Crystal record: Li2BeSiTe4 (Ama2)

Li2BeSiTe4 was modelled from Li2BeSiTe4 (I-4) by rearranging the Li and Si atoms into a pattern of space group Ama2.

How was it computed?
Structure relaxed by PBEsol in the program GPAW. Relaxed separately: the machine-learned potential SevenNet-0 and r2SCAN (VASP).

Computing times, on virtual CPUs of a shared Intel Xeon server
Method | k-points | One run
PBEsol (GPAW) | 4×4×3 | 1.8 min on 2 CPUs
r2SCAN (VASP) | 4×4×3 | not given
SevenNet-0 | n/a | under 1 s on 1 CPU
One run is the wall time to compute the 16-atom cell from scratch, at fixed geometry with those k-points, plus any analysis of its bands, orbitals and charges, which differs between methods.

A review of the runs doubts the formation energy, band gap and volume per atom from r2SCAN (VASP), as this method may have relaxed the cell to another structure than the given one.

Where are the atoms?
The crystal is orthorhombic (Ama2). Its primitive cell in fractional coordinates:
a, b, c = 7.297, 7.297, 8.466 Å; α, β, γ = 90°, 90°, 73.67°
Li 0.9845 0.0086 0
Li 0.5086 0.4845 0.5
Li 0.4992 0.9992 0.75
Li 0.4992 0.9992 0.25
Si 0.9931 0.4931 0.25
Si 0.9931 0.4931 0.75
Be 0.5461 0.462 0
Be 0.962 0.0461 0.5
Te 0.1545 0.605 0
Te 0.6361 0.1172 0.5
Te 0.1157 0.1351 0.7325
Te 0.6351 0.6157 0.2325
Te 0.105 0.6545 0.5
Te 0.6172 0.1361 0
Te 0.6351 0.6157 0.7675
Te 0.1157 0.1351 0.2675

What is known of its stability?
At 0 K, SevenNet-0 finds no imaginary vibration at the zone centre. In PBEsol another ordering, of space group C2, lies 140 meV/atom lower.

What does the calculation predict?
Formation energy (eV/atom): PBEsol gives −0.333, SevenNet-0 gives −0.445, r2SCAN gives −0.478
Volume per atom (Å³): PBEsol gives 27.03, SevenNet-0 gives 27.61, r2SCAN gives 29.18
Bulk modulus (GPa): SevenNet-0 gives 28

It has no band gap in PBEsol. The hybrid HSE12s in the program VASP has no result, as it failed a test of convergence. The hybrid HSE06 in the program VASP has no result, as it failed a test of convergence.